Relaxed structures from a DFT study of interstitial Ru in GeSe2 (I-42d)

They can include metastable forms and reference structures, such as a clean host or a free molecule. Learned potentials proposed many of the starting structures, and made any amorphous part.

A periodic cell (Ge16RuSe32, charge +4), relaxed in DD-RSH-CAM:
49
Lattice="-11.5864 0 0 0 -11.5864 0 -5.7932 -5.7932 9.6418" pbc="T T T"
Ge -11.574 -5.73 0.06
Ge -5.791 -0.106 0.118
Ru -2.852 -2.951 0.337
Se -10.118 -4.247 1.139
Se -10.169 -10.205 1.213
Se -4.348 -10.191 1.207
Se -7.241 -7.195 1.229
Se -1.448 -7.213 1.152
Se -7.265 -1.574 1.186
Se -1.374 -1.347 1.317
Se -4.429 -4.465 1.351
Ge -11.595 -8.664 2.344
Ge -5.803 -8.724 2.372
Ge -11.511 -2.942 2.487
Ge -5.872 -2.861 2.556
Se -13.138 -4.334 3.444
Se -7.28 -10.162 3.517
Se -10.132 -7.23 3.504
Se -4.323 -13.037 3.593
Se -13.02 -10.099 3.556
Se -4.377 -7.278 3.576
Se -10.125 -13.081 3.696
Se -7.204 -4.355 3.768
Ge -8.714 -8.701 4.665
Ge -2.901 -8.681 4.768
Ge -14.478 -2.897 4.819
Ge -8.717 -14.53 4.911
Se -10.258 -10.026 5.909
Se -7.198 -7.389 5.941
Se -13.05 -13.039 6.008
Se -4.338 -10.131 5.953
Se -13.029 -7.249 5.951
Se -4.291 -4.336 6.041
Se -7.332 -12.988 6.088
Se -10.134 -4.479 6.051
Ge -8.912 -11.537 7.058
Ge -8.575 -5.915 7.111
Ge -14.521 -11.582 7.151
Ge -14.432 -5.817 7.175
Se -16.077 -12.921 8.34
Se -13.049 -10.146 8.344
Se -15.95 -7.222 8.348
Se -12.864 -16.093 8.384
Se -7.356 -15.967 8.397
Se -10.088 -13 8.446
Se -7.387 -9.988 8.448
Se -10.001 -7.464 8.505
Ge -5.729 -5.684 9.447
Ge -11.701 -11.663 9.488

A periodic cell (Ge16RuSe32, net moment 2 μB), relaxed in DD-RSH-CAM:
49
Lattice="-11.5864 0 0 0 -11.5864 0 -5.7932 -5.7932 9.6418" pbc="T T T"
Ge -11.347 -5.966 0.042
Se -4.376 -10.151 1.235
Se -10.219 -10.149 1.179
Se -1.333 -7.277 1.217
Se -7.172 -7.209 1.206
Ru -1.989 -3.411 1.213
Se -7.216 -1.425 1.187
Se -1.86 -0.974 1.163
Se -9.811 -4.722 1.304
Se -4.407 -4.363 1.344
Ge -11.437 -3.232 2.134
Ge -5.793 -8.69 2.424
Ge -11.574 -8.748 2.475
Ge -5.816 -2.803 2.466
Se -10.287 -13.152 3.369
Se -13.092 -4.511 3.545
Se -7.257 -10.105 3.612
Se -4.341 -7.285 3.639
Se -4.271 -13.084 3.665
Se -13.035 -10.127 3.706
Se -10.169 -7.316 3.713
Se -7.248 -4.229 3.668
Ge -8.801 -14.389 4.741
Ge -14.43 -3.022 4.806
Ge -14.495 -8.697 4.871
Ge -8.668 -8.695 4.872
Se -12.988 -13.109 5.943
Se -7.314 -12.961 5.926
Se -10.175 -4.304 5.923
Se -4.295 -10.218 6.026
Se -7.287 -7.196 6.038
Se -4.336 -4.367 6.052
Se -10.054 -10.107 6.169
Se -13.119 -7.276 6.15
Ge -14.421 -11.691 7.16
Ge -8.723 -5.689 7.171
Ge -8.597 -11.546 7.319
Ge -14.569 -5.825 7.316
Se -7.22 -15.814 8.229
Se -15.867 -13.165 8.299
Se -12.979 -10.232 8.345
Se -10.261 -7.113 8.27
Se -13.144 -15.933 8.496
Se -16.068 -7.203 8.516
Se -9.977 -13 8.557
Se -7.012 -10.191 8.582
Ge -11.612 -17.323 9.621
Ge -5.974 -17.294 9.615
Ge -11.542 -11.597 9.61

A periodic cell (Ge16RuSe32, charge -2, net moment 2 μB), relaxed in DD-RSH-CAM:
49
Lattice="-11.5864 0 0 0 -11.5864 0 -5.7932 -5.7932 9.6418" pbc="T T T"
Ge -5.802 -5.782 0.066
Ru -0.258 -3.607 0.152
Se -10.181 -10.298 1.028
Se -1.291 -7.325 0.983
Se -7.187 -1.356 1.132
Se -7.19 -7.207 1.332
Se -4.403 -4.317 1.283
Se -1.549 -1.454 1.337
Se -4.301 -10.135 1.381
Se -9.948 -4.626 1.565
Ge -11.599 -8.833 2.251
Ge -5.804 -2.792 2.416
Ge -5.736 -8.652 2.507
Ge -11.581 -2.989 2.478
Se -13.08 -10.134 3.535
Se -10.176 -7.4 3.461
Se -10.137 -13.063 3.572
Se -4.286 -13.043 3.633
Se -7.21 -10.098 3.653
Se -4.328 -7.232 3.748
Se -13.015 -4.364 3.737
Se -7.178 -4.225 3.683
Ge -8.676 -14.416 4.841
Ge -8.791 -8.754 4.782
Ge -14.373 -8.629 4.893
Ge -14.517 -2.958 4.885
Se -10.255 -10.253 5.834
Se -7.41 -7.15 5.819
Se -12.997 -13.033 5.915
Se -4.213 -10.175 6.011
Se -10.129 -4.268 5.997
Se -7.313 -12.971 6.124
Se -13.036 -7.23 6.14
Se -4.251 -4.38 6.133
Ge -14.375 -11.63 7.198
Ge -8.752 -5.771 7.19
Ge -8.808 -11.502 7.253
Ge -14.458 -5.796 7.674
Se -12.68 -15.699 8.304
Se -7.92 -9.656 8.316
Se -7.259 -16.002 8.386
Se -15.737 -13.15 8.358
Se -10.218 -13.004 8.446
Se -16.497 -7.679 8.368
Se -13.02 -10.171 8.462
Se -10.134 -7.144 8.503
Ge -11.536 -17.186 9.637
Ge -17.066 -11.68 9.608
Ge -5.919 -5.977 9.577

A periodic cell (Ge16RuSe32, charge -4, net moment 2 μB), relaxed in DD-RSH-CAM:
49
Lattice="-11.5864 0 0 0 -11.5864 0 -5.7932 -5.7932 9.6418" pbc="T T T"
Ge -5.815 -5.995 0.081
Ge -11.792 -5.518 0.562
Se -4.059 -4.111 0.882
Se -10.327 -10.345 1.009
Se -7.02 -1.391 1.007
Ru -1.615 -3.48 1.099
Se -7.371 -7.494 1.227
Se -4.308 -10.188 1.302
Se -1.468 -7.502 1.288
Se -1.902 -1.067 1.495
Se -9.757 -4.924 1.72
Ge -11.134 -3.118 2.189
Ge -5.484 -2.762 2.207
Ge -11.674 -8.984 2.411
Ge -5.856 -8.796 2.418
Se -10.031 -13.051 3.442
Se -6.966 -4.179 3.38
Se -10.211 -7.587 3.597
Se -4.419 -7.318 3.6
Se -13.08 -4.262 3.559
Se -4.308 -12.969 3.701
Se -7.215 -10.274 3.673
Se -13.122 -10.231 3.799
Ge -8.48 -14.377 4.661
Ge -8.741 -8.904 4.859
Ge -14.481 -8.624 4.892
Ge -2.944 -2.928 4.874
Se -10.004 -4.324 5.635
Se -7.326 -7.186 5.695
Se -4.362 -10.126 5.979
Se -7.249 -13.067 6.109
Se -10.049 -10.321 6.135
Se -13.195 -7.138 6.116
Se -13.243 -13.042 6.193
Se -4.318 -4.289 6.173
Ge -8.687 -5.738 6.978
Ge -14.699 -11.58 7.382
Ge -8.551 -11.576 7.662
Ge -14.564 -5.727 7.653
Se -7.258 -15.949 8.215
Se -12.679 -15.77 8.16
Se -10.1 -7.143 8.206
Se -10.338 -13.171 8.27
Se -6.739 -9.243 8.449
Se -16.504 -7.536 8.41
Se -16.407 -12.73 8.526
Se -13.114 -10.284 8.515
Ge -11.45 -17.24 9.467
Ge -6.178 -5.948 9.629

A periodic cell (Ge16RuSe32, charge -4), relaxed in DD-RSH-CAM:
49
Lattice="-11.5864 0 0 0 -11.5864 0 -5.7932 -5.7932 9.6418" pbc="T T T"
Ge -5.853 -11.635 0.298
Se -10.359 -10.294 0.765
Se -1.247 -7.178 0.915
Se -9.98 -4.319 1.074
Ru -3.064 -2.795 1.093
Se -7.205 -7.378 1.223
Se -1.183 -1.209 1.239
Se -4.393 -10.219 1.495
Se -4.794 -4.53 1.528
Se -7.429 -1.383 1.456
Ge -11.645 -8.816 2.072
Ge -11.279 -2.806 2.206
Ge -5.763 -8.656 2.61
Ge -6.133 -2.886 2.705
Se -1.706 -4.141 2.808
Se -4.105 -13.239 3.132
Se -10.084 -7.375 3.204
Se -13.06 -10.04 3.489
Se -10.061 -13.056 3.703
Se -7.293 -10.064 3.716
Se -4.385 -7.322 3.902
Se -7.201 -4.03 4.365
Ge -14.327 -2.989 4.636
Ge -8.832 -8.608 4.755
Ge -14.305 -8.674 5.149
Ge -8.935 -14.276 5.582
Se -12.431 -6.861 5.621
Se -12.868 -13.069 5.687
Se -10.673 -4.902 5.835
Se -4.283 -10.506 5.861
Se -3.96 -4.491 5.949
Se -10.261 -10 5.996
Se -7.505 -7.169 6.097
Se -7.212 -12.458 6.259
Ge -14.424 -11.906 7.091
Ge -13.959 -5.885 7.135
Ge -9.104 -5.869 7.31
Ge -8.717 -11.106 7.439
Se -15.197 -7.509 8.075
Se -13.084 -10.303 8.27
Se -10.042 -12.842 8.424
Se -7.968 -15.814 8.46
Se -15.4 -13.429 8.504
Se -12.908 -15.966 8.643
Ge -5.936 -5.837 8.803
Se -7.596 -9.643 8.874
Se -10.238 -7.442 8.864
Ge -5.572 -11.61 9.036
Ge -11.722 -11.682 9.563

A periodic cell (Ge16RuSe32, net moment 2 μB), relaxed in HSE06:
49
Lattice="-11.5864 0 0 0 -11.5864 0 -5.7932 -5.7932 9.6418" pbc="T T T"
Ge -11.348 -5.957 0.041
Se -10.207 -10.153 1.179
Se -4.363 -10.151 1.239
Se -1.338 -7.262 1.224
Se -7.178 -7.197 1.211
Ru -1.973 -3.411 1.194
Se -7.228 -1.431 1.185
Se -1.89 -1.01 1.151
Se -9.793 -4.728 1.302
Se -4.374 -4.357 1.356
Ge -11.431 -3.244 2.119
Ge -5.791 -8.686 2.42
Ge -11.57 -8.744 2.466
Ge -5.813 -2.803 2.465
Se -10.287 -13.158 3.363
Se -13.129 -4.509 3.504
Se -7.26 -10.099 3.615
Se -4.335 -7.28 3.637
Se -4.291 -13.073 3.685
Se -13.035 -10.131 3.695
Se -10.166 -7.309 3.708
Se -7.245 -4.238 3.666
Ge -8.798 -14.393 4.742
Ge -14.443 -3.017 4.805
Ge -14.495 -8.7 4.873
Ge -8.67 -8.687 4.883
Se -12.978 -13.114 5.939
Se -7.308 -12.953 5.92
Se -10.183 -4.306 5.927
Se -4.302 -10.215 6.037
Se -7.266 -7.197 6.046
Se -13.108 -7.276 6.146
Se -4.35 -4.37 6.054
Se -10.067 -10.11 6.163
Ge -14.417 -11.694 7.158
Ge -8.722 -5.695 7.169
Ge -8.6 -11.539 7.322
Ge -14.568 -5.827 7.313
Se -7.221 -15.822 8.243
Se -15.886 -13.164 8.282
Se -12.973 -10.227 8.342
Se -10.26 -7.115 8.278
Se -13.138 -15.935 8.494
Se -16.061 -7.209 8.524
Se -9.979 -13.002 8.556
Se -7.028 -10.168 8.61
Ge -11.611 -17.325 9.632
Ge -5.972 -17.307 9.631
Ge -11.53 -11.587 9.62

A periodic cell (Ge16RuSe32, charge +1, net moment 1 μB), relaxed in HSE06:
49
Lattice="-11.5864 0 0 0 -11.5864 0 -5.7932 -5.7932 9.6418" pbc="T T T"
Ge -11.549 -5.659 0.081
Ge -5.796 -0.268 0.115
Se -4.42 -10.217 1.139
Se -10.078 -10.14 1.085
Se -7.325 -7.326 1.097
Ru -2.936 -2.991 1.108
Se -1.355 -7.217 1.169
Se -9.97 -4.297 1.199
Se -1.187 -1.245 1.337
Se -7.439 -1.432 1.355
Se -4.705 -4.627 1.533
Ge -11.501 -8.699 2.323
Ge -5.851 -8.745 2.314
Ge -11.315 -2.795 2.401
Ge -6.088 -2.933 2.513
Se -4.037 -13.297 2.964
Se -13.223 -4.157 2.991
Se -12.993 -10.119 3.485
Se -4.381 -7.328 3.511
Se -7.285 -10.143 3.552
Se -10.103 -7.276 3.571
Se -10.091 -12.932 3.753
Se -7.25 -4.219 4.048
Ge -2.881 -8.723 4.675
Ge -2.841 -2.925 4.704
Ge -8.632 -8.659 4.799
Ge -8.767 -14.344 5.114
Se -4.315 -10.212 5.826
Se -13.031 -7.242 5.832
Se -4.252 -4.336 5.947
Se -13.031 -13.087 5.959
Se -10.114 -10.029 6.047
Se -7.243 -7.2 5.965
Se -7.27 -12.877 6.245
Se -10.208 -4.22 6.192
Ge -14.499 -11.594 7.104
Ge -14.414 -5.85 7.119
Ge -8.804 -5.926 7.323
Ge -8.725 -11.385 7.369
Se -7.23 -15.921 8.285
Se -13.016 -10.158 8.257
Se -15.937 -7.233 8.265
Se -12.867 -16.194 8.392
Se -16.031 -12.881 8.371
Se -10.082 -12.945 8.484
Se -7.389 -9.906 8.786
Se -10.103 -7.712 8.894
Ge -5.715 -5.682 9.406
Ge -11.735 -11.659 9.529

A periodic cell (Ge16RuSe32, charge +1, net moment 1 μB), relaxed in DD-RSH-CAM:
49
Lattice="-11.5864 0 0 0 -11.5864 0 -5.7932 -5.7932 9.6418" pbc="T T T"
Ge -11.555 -5.662 0.075
Ge -5.795 -0.27 0.105
Se -4.424 -10.22 1.131
Se -10.103 -10.13 1.077
Se -7.304 -7.326 1.106
Ru -2.938 -2.986 1.108
Se -1.353 -7.206 1.187
Se -9.984 -4.299 1.195
Se -7.424 -1.441 1.349
Se -1.181 -1.25 1.315
Se -4.703 -4.632 1.539
Ge -5.847 -8.759 2.323
Ge -11.509 -8.699 2.335
Ge -11.321 -2.791 2.392
Ge -6.07 -2.93 2.514
Se -4.043 -13.29 2.983
Se -13.207 -4.155 3.012
Se -12.986 -10.131 3.493
Se -4.381 -7.342 3.52
Se -7.287 -10.157 3.552
Se -10.097 -7.273 3.562
Se -10.105 -12.926 3.739
Se -7.248 -4.195 4.045
Ge -2.876 -8.73 4.675
Ge -2.838 -2.92 4.7
Ge -8.633 -8.663 4.786
Ge -8.777 -14.33 5.102
Se -13.037 -7.243 5.834
Se -4.299 -10.198 5.852
Se -4.24 -4.337 5.939
Se -13.041 -13.085 5.968
Se -10.106 -10.033 6.038
Se -7.255 -7.205 5.961
Se -10.199 -4.223 6.179
Se -7.287 -12.877 6.251
Ge -14.5 -11.597 7.125
Ge -14.412 -5.849 7.121
Ge -8.806 -5.925 7.319
Ge -8.729 -11.381 7.376
Se -7.239 -15.913 8.279
Se -13.01 -10.165 8.27
Se -15.944 -7.227 8.262
Se -12.861 -16.193 8.386
Se -16.042 -12.893 8.367
Se -10.072 -12.948 8.487
Se -7.384 -9.907 8.778
Se -10.107 -7.706 8.893
Ge -5.726 -5.677 9.396
Ge -11.722 -11.663 9.534
